Relaxed structures: Ti3Cr2C2N3

One point defect at a time was put into Ti3Cr2C2N3: C vacancy; Cr vacancy. The perfect cell has 40 atoms. Its lattice was held, and the atoms relaxed.

Ti3Cr2C2N3 (R-3m), spin-polarized, relaxed in r2SCAN:
{"group": "R-3m", "cell": {"a": 3.015, "c": 36.027}, "sites": [["C", "6c", 0, 0, 0.402], ["Cr", "6c", 0, 0, 0.0991], ["N", "3a", 0, 0, 0], ["N", "6c", 0, 0, 0.1985], ["Ti", "3b", 0, 0, 0.5], ["Ti", "6c", 0, 0, 0.2982]]}

Ti3Cr2C2N3 (R-3m), spin-polarized, relaxed in PBEsol:
{"group": "R-3m", "cell": {"a": 2.974, "c": 35.44}, "sites": [["C", "6c", 0, 0, 0.4033], ["Cr", "6c", 0, 0, 0.0994], ["N", "3a", 0, 0, 0], ["N", "6c", 0, 0, 0.1991], ["Ti", "3b", 0, 0, 0.5], ["Ti", "6c", 0, 0, 0.2979]]}

A neutral C vacancy in Ti3Cr2C2N3 (R-3m), 40-atom cell, spin-polarized, relaxed in r2SCAN:
{"group": "R3m", "cell": {"a": 6.031, "c": 36.027}, "sites": [["C", "3a", 0, 0, 0.9021], ["C", "9b", 0.0007, 0.5003, 0.0981], ["C", "9b", 0.1667, 0.3334, 0.2354], ["Cr", "3a", 0, 0, 0.4015], ["Cr", "3a", 0, 0, 0.5991], ["Cr", "9b", 0.0005, 0.5003, 0.5992], ["Cr", "9b", 0.0041, 0.502, 0.3984], ["N", "3a", 0, 0, 0.3016], ["N", "3a", 0, 0, 0.4991], ["N", "3a", 0, 0, 0.7017], ["N", "9b", 0.0005, 0.5003, 0.3017], ["N", "9b", 0.0022, 0.5011, 0.6995], ["N", "9b", 0.1676, 0.3352, 0.8329], ["Ti", "3a", 0, 0, 0.0002], ["Ti", "3a", 0, 0, 0.2015], ["Ti", "3a", 0, 0, 0.7971], ["Ti", "9b", 0.0032, 0.5016, 0.0003], ["Ti", "9b", 0.1673, 0.3347, 0.5348], ["Ti", "9b", 0.1721, 0.3442, 0.1328]]}

A neutral C vacancy in Ti3Cr2C2N3 (R-3m), 40-atom cell, spin-polarized, relaxed in PBEsol:
{"group": "R3m", "cell": {"a": 5.948, "c": 35.44}, "sites": [["C", "3a", 0, 0, 0.0968], ["C", "9b", 0.1667, 0.3334, 0.43], ["C", "9b", 0.1669, 0.3338, 0.2364], ["Cr", "3a", 0, 0, 0.4007], ["Cr", "3a", 0, 0, 0.5974], ["Cr", "9b", 0.1675, 0.335, 0.7343], ["Cr", "9b", 0.1797, 0.3595, 0.9367], ["N", "3a", 0, 0, 0.3002], ["N", "3a", 0, 0, 0.5008], ["N", "3a", 0, 0, 0.6987], ["N", "9b", 0.0008, 0.5004, 0.6987], ["N", "9b", 0.001, 0.5005, 0.5005], ["N", "9b", 0.1687, 0.3373, 0.6321], ["Ti", "3a", 0, 0, 0.2031], ["Ti", "3a", 0, 0, 0.7979], ["Ti", "3a", 0, 0, 0.998], ["Ti", "9b", 0.0007, 0.5004, 0.7985], ["Ti", "9b", 0.0077, 0.5039, 0.2007], ["Ti", "9b", 0.1682, 0.3365, 0.3332]]}

A neutral Cr vacancy in Ti3Cr2C2N3 (R-3m), 40-atom cell, spin-polarized, relaxed in r2SCAN:
{"group": "R3m", "cell": {"a": 6.031, "c": 36.027}, "sites": [["C", "3a", 0, 0, 0.4027], ["C", "3a", 0, 0, 0.598], ["C", "9b", 0.0105, 0.5052, 0.4018], ["C", "9b", 0.1672, 0.3344, 0.9316], ["Cr", "3a", 0, 0, 0.9], ["Cr", "9b", 0.0004, 0.5002, 0.9006], ["Cr", "9b", 0.1679, 0.3357, 0.4319], ["N", "3a", 0, 0, 0.0006], ["N", "3a", 0, 0, 0.1978], ["N", "3a", 0, 0, 0.8007], ["N", "9b", 0.0004, 0.5002, 0.0001], ["N", "9b", 0.1687, 0.3374, 0.5322], ["N", "9b", 0.1725, 0.3449, 0.1361], ["Ti", "3a", 0, 0, 0.2991], ["Ti", "3a", 0, 0, 0.5009], ["Ti", "3a", 0, 0, 0.7006], ["Ti", "9b", 0.0054, 0.5027, 0.7032], ["Ti", "9b", 0.167, 0.3339, 0.6317], ["Ti", "9b", 0.1701, 0.3402, 0.8308]]}

A neutral Cr vacancy in Ti3Cr2C2N3 (R-3m), 40-atom cell, spin-polarized, relaxed in PBEsol:
{"group": "R3m", "cell": {"a": 5.948, "c": 35.44}, "sites": [["C", "3a", 0, 0, 0.4035], ["C", "3a", 0, 0, 0.5944], ["C", "9b", 0.0013, 0.5007, 0.4032], ["C", "9b", 0.1694, 0.3388, 0.9304], ["Cr", "3a", 0, 0, 0.1001], ["Cr", "9b", 0.0355, 0.5178, 0.901], ["Cr", "9b", 0.1674, 0.3347, 0.4325], ["N", "3a", 0, 0, 0.1989], ["N", "3a", 0, 0, 0.8018], ["N", "3a", 0, 0, 0.9997], ["N", "9b", 0.0034, 0.5017, 0.8006], ["N", "9b", 0.0087, 0.5044, 0.1983], ["N", "9b", 0.1675, 0.3351, 0.3331], ["Ti", "3a", 0, 0, 0.3011], ["Ti", "3a", 0, 0, 0.4994], ["Ti", "3a", 0, 0, 0.7011], ["Ti", "9b", 0.0014, 0.5007, 0.7024], ["Ti", "9b", 0.0089, 0.5045, 0.502], ["Ti", "9b", 0.1682, 0.3363, 0.6297]]}
